Relaxed structures: Cu3Al

Superlattices of Cu3Al and Ag3Al were built with (100) interfaces. Each has n planes of Cu and then n of Ag, and n was varied. Each stands free: its atoms and lattice relaxed, so the two kinds of layer share one in-plane lattice. The two pure crystals are given unstrained, in the same structure.

Cu3Al (Pmmn), relaxed in r2SCAN:
{"group": "Pmmn", "origin": 2, "cell": {"a": 4.189, "b": 5.131, "c": 4.483}, "sites": [["Al", "2b", 0.25, 0.75, 0.1637], ["Cu", "2a", 0.25, 0.25, 0.1667], ["Cu", "4e", 0.25, 0.0007, 0.6632]]}

Cu3Al (Pmmn), relaxed in r2SCAN+rVV10:
{"group": "Pmmn", "origin": 2, "cell": {"a": 4.175, "b": 5.119, "c": 4.464}, "sites": [["Al", "2b", 0.25, 0.75, 0.164], ["Cu", "2a", 0.25, 0.25, 0.1673], ["Cu", "4e", 0.25, 0.0007, 0.6635]]}

Cu3Al (Pmmn), relaxed in HSE06:
{"group": "Pmmn", "origin": 2, "cell": {"a": 4.246, "b": 5.172, "c": 4.537}, "sites": [["Al", "2b", 0.25, 0.75, 0.1632], ["Cu", "2a", 0.25, 0.25, 0.1635], ["Cu", "4e", 0.25, 0.0007, 0.6623]]}

Cu3Ag3Al2 (Pmm2), 1 + 1 superlattice, relaxed in r2SCAN:
{"group": "Pmm2", "cell": {"a": 4.361, "b": 5.531, "c": 4.796}, "sites": [["Ag", "1d", 0.5, 0.5, 0.1665], ["Ag", "2h", 0.5, 0.2449, 0.6642], ["Al", "1b", 0, 0.5, 0.8231], ["Al", "1c", 0.5, 0, 0.1674], ["Cu", "1a", 0, 0, 0.8608], ["Cu", "2g", 0, 0.2345, 0.3269]]}

Cu3Ag3Al2 (Pmm2), 1 + 1 superlattice, relaxed in PBEsol:
{"group": "Pmm2", "cell": {"a": 4.334, "b": 5.497, "c": 4.77}, "sites": [["Ag", "1d", 0.5, 0.5, 0.1668], ["Ag", "2h", 0.5, 0.2453, 0.6641], ["Al", "1b", 0, 0.5, 0.8252], ["Al", "1c", 0.5, 0, 0.1667], ["Cu", "1a", 0, 0, 0.8576], ["Cu", "2g", 0, 0.2346, 0.3278]]}

Cu3Ag3Al2 (Pmm2), 1 + 1 superlattice, relaxed in r2SCAN+rVV10:
{"group": "Pmm2", "cell": {"a": 4.35, "b": 5.498, "c": 4.774}, "sites": [["Ag", "1d", 0.5, 0.5, 0.1663], ["Ag", "2h", 0.5, 0.2449, 0.6639], ["Al", "1b", 0, 0.5, 0.8244], ["Al", "1c", 0.5, 0, 0.1666], ["Cu", "1a", 0, 0, 0.8596], ["Cu", "2g", 0, 0.2353, 0.3276]]}

Cu3Ag3Al2 (Pmm2), 1 + 1 superlattice, relaxed in HSE06:
{"group": "Pmm2", "cell": {"a": 4.397, "b": 5.575, "c": 4.843}, "sites": [["Ag", "1d", 0.5, 0.5, 0.1652], ["Ag", "2h", 0.5, 0.2454, 0.6642], ["Al", "1b", 0, 0.5, 0.8222], ["Al", "1c", 0.5, 0, 0.1677], ["Cu", "1a", 0, 0, 0.8607], ["Cu", "2g", 0, 0.2353, 0.3279]]}

Cu3Ag3Al2 (P21/m), 2 + 2 superlattice, relaxed in PBEsol:
{"group": "P2_1/m", "cell": {"a": 4.748, "b": 5.47, "c": 8.754, "beta": 90.09}, "sites": [["Ag", "2e", 0.1635, 0.75, 0.3622], ["Ag", "4f", 0.3334, 0.5031, 0.635], ["Al", "2e", 0.1678, 0.25, 0.3535], ["Al", "2e", 0.1717, 0.25, 0.8888], ["Cu", "2e", 0.1613, 0.75, 0.8885], ["Cu", "4f", 0.3348, 0.0063, 0.1136]]}

Cu3Ag3Al2 (P21/m), 2 + 2 superlattice, relaxed in r2SCAN+rVV10:
{"group": "P2_1/m", "cell": {"a": 4.763, "b": 5.469, "c": 8.773, "beta": 90.03}, "sites": [["Ag", "2e", 0.1615, 0.75, 0.3632], ["Ag", "4f", 0.3346, 0.5029, 0.6352], ["Al", "2e", 0.1676, 0.25, 0.3516], ["Al", "2e", 0.1715, 0.25, 0.89], ["Cu", "2e", 0.1597, 0.75, 0.8881], ["Cu", "4f", 0.3347, 0.0046, 0.1135]]}

Cu3Ag3Al2 (P21/m), 2 + 2 superlattice, relaxed in HSE06:
{"group": "P2_1/m", "cell": {"a": 4.813, "b": 5.552, "c": 8.889, "beta": 90.03}, "sites": [["Ag", "2e", 0.162, 0.75, 0.3624], ["Ag", "4f", 0.3334, 0.5032, 0.635], ["Al", "2e", 0.1693, 0.25, 0.3533], ["Al", "2e", 0.176, 0.25, 0.8892], ["Cu", "2e", 0.1572, 0.75, 0.8884], ["Cu", "4f", 0.3338, 0.0062, 0.1139]]}

Ag3Al (Pmmn), relaxed in r2SCAN:
{"group": "Pmmn", "origin": 2, "cell": {"a": 4.624, "b": 5.737, "c": 5.016}, "sites": [["Ag", "2a", 0.25, 0.25, 0.1525], ["Ag", "4e", 0.25, 0.0006, 0.666], ["Al", "2b", 0.25, 0.75, 0.173]]}

Ag3Al (Pmmn), relaxed in PBEsol:
{"group": "Pmmn", "origin": 2, "cell": {"a": 4.586, "b": 5.676, "c": 4.979}, "sites": [["Ag", "2a", 0.25, 0.25, 0.1534], ["Ag", "4e", 0.25, 0.0009, 0.6654], ["Al", "2b", 0.25, 0.75, 0.171]]}

Ag3Al (Pmmn), relaxed in r2SCAN+rVV10:
{"group": "Pmmn", "origin": 2, "cell": {"a": 4.612, "b": 5.693, "c": 4.99}, "sites": [["Ag", "2a", 0.25, 0.25, 0.1526], ["Ag", "4e", 0.25, 0.0004, 0.6653], ["Al", "2b", 0.25, 0.75, 0.1719]]}

Ag3Al (Pmmn), relaxed in HSE06:
{"group": "Pmmn", "origin": 2, "cell": {"a": 4.65, "b": 5.765, "c": 5.056}, "sites": [["Ag", "2a", 0.25, 0.25, 0.1518], ["Ag", "4e", 0.25, 0.0009, 0.6654], ["Al", "2b", 0.25, 0.75, 0.1722]]}
